Relaxed structures: HfZr2CN2

In HfZr2CN2, one C atom in 5 was replaced by O, Si or P. All runs used one cell of 30 atoms, in which the atoms and the lattice relaxed.

HfZr2CN2 (I4/mmm), relaxed in HSE06:
{"group": "I4/mmm", "cell": {"a": 3.239, "c": 13.826}, "sites": [["C", "2a", 0, 0, 0], ["Hf", "2b", 0, 0, 0.5], ["N", "4e", 0, 0, 0.3325], ["Zr", "4e", 0, 0, 0.164]]}

O substituting for C in HfZr2CN2 (I4/mmm), 1 in 5, relaxed in r2SCAN:
{"group": "I4/m", "cell": {"a": 7.271, "c": 13.814}, "sites": [["C", "8h", 0.1012, 0.6982, 0.5], ["Hf", "2b", 0, 0, 0.5], ["Hf", "8h", 0.1051, 0.6916, 0], ["N", "4e", 0, 0, 0.3331], ["N", "16i", 0.0989, 0.7032, 0.1645], ["O", "2a", 0, 0, 0], ["Zr", "4e", 0, 0, 0.1723], ["Zr", "16i", 0.1016, 0.6988, 0.3345]]}

O substituting for C in HfZr2CN2 (I4/mmm), 1 in 5, relaxed in PBEsol:
{"group": "I4/m", "cell": {"a": 7.219, "c": 13.717}, "sites": [["C", "8h", 0.1009, 0.6985, 0.5], ["Hf", "2b", 0, 0, 0.5], ["Hf", "8h", 0.1043, 0.6928, 0], ["N", "4e", 0, 0, 0.3332], ["N", "16i", 0.0991, 0.7026, 0.1647], ["O", "2a", 0, 0, 0], ["Zr", "4e", 0, 0, 0.1717], ["Zr", "16i", 0.1011, 0.699, 0.3341]]}

O substituting for C in HfZr2CN2 (I4/mmm), 1 in 5, relaxed in HSE06:
{"group": "I4/m", "cell": {"a": 7.245, "c": 13.765}, "sites": [["C", "8h", 0.1013, 0.6982, 0.5], ["Hf", "2b", 0, 0, 0.5], ["Hf", "8h", 0.1049, 0.6919, 0], ["N", "4e", 0, 0, 0.3324], ["N", "16i", 0.0988, 0.7033, 0.1651], ["O", "2a", 0, 0, 0], ["Zr", "4e", 0, 0, 0.1724], ["Zr", "16i", 0.1019, 0.6986, 0.3345]]}

Si substituting for C in HfZr2CN2 (I4/mmm), 1 in 5, relaxed in r2SCAN:
{"group": "I4/m", "cell": {"a": 7.35, "c": 14.018}, "sites": [["C", "8h", 0.1016, 0.7025, 0.5], ["Hf", "2b", 0, 0, 0.5], ["Hf", "8h", 0.1064, 0.6839, 0], ["N", "4e", 0, 0, 0.3363], ["N", "16i", 0.1019, 0.6958, 0.1689], ["Si", "2a", 0, 0, 0], ["Zr", "4e", 0, 0, 0.1758], ["Zr", "16i", 0.1026, 0.6977, 0.3356]]}

Si substituting for C in HfZr2CN2 (I4/mmm), 1 in 5, relaxed in PBEsol:
{"group": "I4/m", "cell": {"a": 7.298, "c": 13.906}, "sites": [["C", "8h", 0.1024, 0.7022, 0.5], ["Hf", "2b", 0, 0, 0.5], ["Hf", "8h", 0.1065, 0.6831, 0], ["N", "4e", 0, 0, 0.3368], ["N", "16i", 0.1014, 0.6965, 0.1683], ["Si", "2a", 0, 0, 0], ["Zr", "4e", 0, 0, 0.177], ["Zr", "16i", 0.1028, 0.6979, 0.3348]]}

Si substituting for C in HfZr2CN2 (I4/mmm), 1 in 5, relaxed in HSE06:
{"group": "I4/m", "cell": {"a": 7.326, "c": 13.964}, "sites": [["C", "8h", 0.1019, 0.7024, 0.5], ["Hf", "2b", 0, 0, 0.5], ["Hf", "8h", 0.1062, 0.6838, 0], ["N", "4e", 0, 0, 0.3358], ["N", "16i", 0.1021, 0.6956, 0.1694], ["Si", "2a", 0, 0, 0], ["Zr", "4e", 0, 0, 0.176], ["Zr", "16i", 0.1028, 0.6975, 0.3355]]}

P substituting for C in HfZr2CN2 (I4/mmm), 1 in 5, relaxed in r2SCAN:
{"group": "I4/m", "cell": {"a": 7.343, "c": 13.978}, "sites": [["C", "8h", 0.1026, 0.7021, 0.5], ["Hf", "2b", 0, 0, 0.5], ["Hf", "8h", 0.1067, 0.6844, 0], ["N", "4e", 0, 0, 0.3358], ["N", "16i", 0.1009, 0.6975, 0.1679], ["P", "2a", 0, 0, 0], ["Zr", "4e", 0, 0, 0.1757], ["Zr", "16i", 0.1026, 0.6978, 0.3355]]}

P substituting for C in HfZr2CN2 (I4/mmm), 1 in 5, relaxed in PBEsol:
{"group": "I4/m", "cell": {"a": 7.291, "c": 13.872}, "sites": [["C", "8h", 0.103, 0.702, 0.5], ["Hf", "2b", 0, 0, 0.5], ["Hf", "8h", 0.1063, 0.6843, 0], ["N", "4e", 0, 0, 0.3363], ["N", "16i", 0.1007, 0.6978, 0.1675], ["P", "2a", 0, 0, 0], ["Zr", "4e", 0, 0, 0.1762], ["Zr", "16i", 0.1025, 0.6982, 0.3348]]}

P substituting for C in HfZr2CN2 (I4/mmm), 1 in 5, relaxed in HSE06:
{"group": "I4/m", "cell": {"a": 7.319, "c": 13.924}, "sites": [["C", "8h", 0.1028, 0.7021, 0.5], ["Hf", "2b", 0, 0, 0.5], ["Hf", "8h", 0.1065, 0.6844, 0], ["N", "4e", 0, 0, 0.3352], ["N", "16i", 0.1011, 0.6972, 0.1684], ["P", "2a", 0, 0, 0], ["Zr", "4e", 0, 0, 0.1757], ["Zr", "16i", 0.1031, 0.6974, 0.3354]]}
